Relaxed structures: Ta3C2

Films of Ta3C2 were cut with (0001) or (10-11) faces. Each has the bulk's composition, and bare surfaces. The in-plane lattice was held at the bulk's, and all atoms relaxed.

Ta3C2 (R-3c), relaxed in PBEsol (GPAW):
{"group": "R-3c", "cell": {"a": 5.42, "c": 14.897}, "sites": [["C", "12c", 0, 0, 0.1602], ["Ta", "18e", 0, 0.3259, 0.25]]}

The (0001) surface of Ta3C2 (R-3c), 9.9 Å film, relaxed in r2SCAN (VASP):
20
Lattice="5.4559 0 0 -2.7279 4.7249 0 0 0 22.7329" pbc="T T F"
C 0 3.15 6.722
Ta 1.89 0.002 7.709
Ta 4.509 1.636 7.709
Ta 1.784 3.087 7.709
C 0 0 8.723
C 2.728 1.575 8.998
Ta 0.877 1.549 10.095
Ta -1.825 3.191 10.095
Ta 0.948 4.71 10.095
C 0 3.15 11.276
C 0 0 11.457
Ta -0.877 1.601 12.638
Ta 1.78 3.165 12.638
Ta -0.903 4.684 12.638
C 2.728 1.575 13.735
C 0 3.15 14.01
Ta 3.671 0.063 15.024
Ta 0.947 1.514 15.024
Ta 3.566 3.148 15.024
C 0 0 16.011

The (0001) surface of Ta3C2 (R-3c), 9.9 Å film, relaxed in PBEsol (GPAW):
20
Lattice="5.4196 0 0 -2.7098 4.6935 0 0 0 22.7329" pbc="T T F"
C 0 3.129 6.713
Ta -0.92 1.601 7.706
Ta 1.783 3.096 7.706
Ta -0.863 4.689 7.706
C 0 0 8.79
C 2.71 1.565 8.964
Ta 0.88 1.537 10.104
Ta -1.818 3.163 10.104
Ta 0.939 4.687 10.104
C 0 3.129 11.273
C 0 0 11.46
Ta -0.88 1.592 12.629
Ta 1.771 3.136 12.629
Ta -0.892 4.659 12.629
C 2.71 1.565 13.769
C 0 3.129 13.943
Ta 3.637 0.033 15.027
Ta 0.92 1.528 15.027
Ta 3.573 3.133 15.027
C 0 0 16.02

The (10-11) surface of Ta3C2 (R-3c), 9.0 Å film, relaxed in r2SCAN (VASP):
20
Lattice="5.8909 -0.0082 0 -2.5198 4.8391 0 0 0 21.2745" pbc="T T F"
Ta 3.22 0.522 6.697
C 2.386 4.219 6.81
Ta -1.6 3.464 7.348
C 1.34 0.718 7.621
Ta 1.453 2.798 8.085
Ta 5.249 0.684 8.648
C -0.505 2.802 9.074
Ta 2.363 0.129 9.524
C 1.771 4.001 9.936
Ta 3.594 2.895 10.267
Ta 0.642 2.386 11.007
C 2.464 1.28 11.339
Ta 4.391 0.313 11.75
C -1.15 2.487 12.201
Ta -1.014 4.596 12.627
Ta 2.782 2.483 13.189
C 2.895 4.563 13.654
Ta -0.056 1.825 13.927
C 1.849 1.061 14.464
Ta 1.015 4.759 14.578

The (10-11) surface of Ta3C2 (R-3c), 9.0 Å film, relaxed in PBEsol (GPAW):
20
Lattice="5.8693 0.001 0 -2.5031 4.807 0 0 0 21.2745" pbc="T T F"
Ta 3.205 0.533 6.711
C 2.389 4.206 6.836
Ta -1.57 3.43 7.367
C 1.328 0.709 7.629
Ta 1.455 2.783 8.098
Ta 5.236 0.686 8.66
C -0.494 2.787 9.096
Ta 2.35 0.134 9.531
C 1.769 3.98 9.932
Ta 3.583 2.879 10.279
Ta 0.645 2.378 10.995
C 2.459 1.277 11.343
Ta 4.381 0.316 11.743
C -1.148 2.468 12.179
Ta -1.009 4.57 12.614
Ta 2.773 2.474 13.177
C 2.9 4.548 13.645
Ta -0.072 1.826 13.907
C 1.838 1.051 14.439
Ta 1.022 4.724 14.563
